Computed properties of Ti2TaW2Mo4 (C2/m)

The starting structure is a calculated one from the Alexandria database (agm004557468).

How was it computed?
The geometry is from r2SCAN (our DFT code, 500 eV cutoff) under symmetry constraints. Single-point runs followed with the hybrid HSE06 (our DFT code). Values from PBEsol (our DFT code) and the machine-learned potential MACE-MPA-0 follow a separate relaxation.

Computing times, on virtual CPUs of a shared AMD EPYC server
Method | k-points | One run
r2SCAN (our DFT code) | 10×10×5 | 81 s on 2 CPUs
r2SCAN (VASP) | 10×10×5 | not given
PBEsol (our DFT code) | 10×10×5 | 89 s on 1 CPU
r2SCAN+SOC (our DFT code) | 10×10×5 | 1.8 min on 4 CPUs
HSE06 (our DFT code) | 10×10×5 | 65 s on 12 CPUs
MACE-MPA-0 | n/a | under 1 s on 1 CPU
One run is the wall time to compute the 9-atom cell from scratch, at fixed geometry with those k-points, plus any analysis of its bands, orbitals and charges, which differs between methods.

HSE06 tends to make a metal's bands too wide and its moments too large, so a GGA is often nearer to measurement. The density of states is a broadened average over interpolated bands, and can be 20% or more from the value at the Fermi level itself.

What does the calculation predict?
Formation energy (eV/atom): r2SCAN gives −0.122, PBEsol gives −0.132, MACE-MPA-0 gives −0.131
Volume per atom (Å³): r2SCAN gives 15.96, PBEsol gives 15.63, MACE-MPA-0 gives 16.15
Bulk modulus (GPa): PBEsol gives 234, MACE-MPA-0 gives 255
Density of states at E_F (states/eV per atom): r2SCAN gives 0.73, HSE06 gives 0.63, PBEsol gives 0.72
Shear modulus (GPa): PBEsol gives 95, MACE-MPA-0 gives 93
Debye temperature from elasticity (K): PBEsol gives 374, MACE-MPA-0 gives 372
Highest phonon at Γ (cm⁻¹): PBEsol gives 288, MACE-MPA-0 gives 261

It has no band gap in r2SCAN, and the states at the Fermi level are mainly Mo d and Ti d. It has none in HSE06 either.

What is known of its stability?
At 0 K, PBEsol finds no imaginary vibration at the zone centre.

Where are the atoms?
data_Ti2TaW2Mo4
_symmetry_space_group_name_H-M 'C2/m'
_symmetry_Int_Tables_number 12
_cell_length_a 13.475
_cell_length_b 3.163
_cell_length_c 7.105
_cell_angle_alpha 90
_cell_angle_beta 108.39
_cell_angle_gamma 90
loop_
_atom_site_label
_atom_site_fract_x
_atom_site_fract_y
_atom_site_fract_z
Ti1 0.1081 0 0.6632
Mo1 0.2194 0 0.3349
Mo2 0.559 0 0.3329
Ta1 0 0 0
W1 0.6723 0 0.0051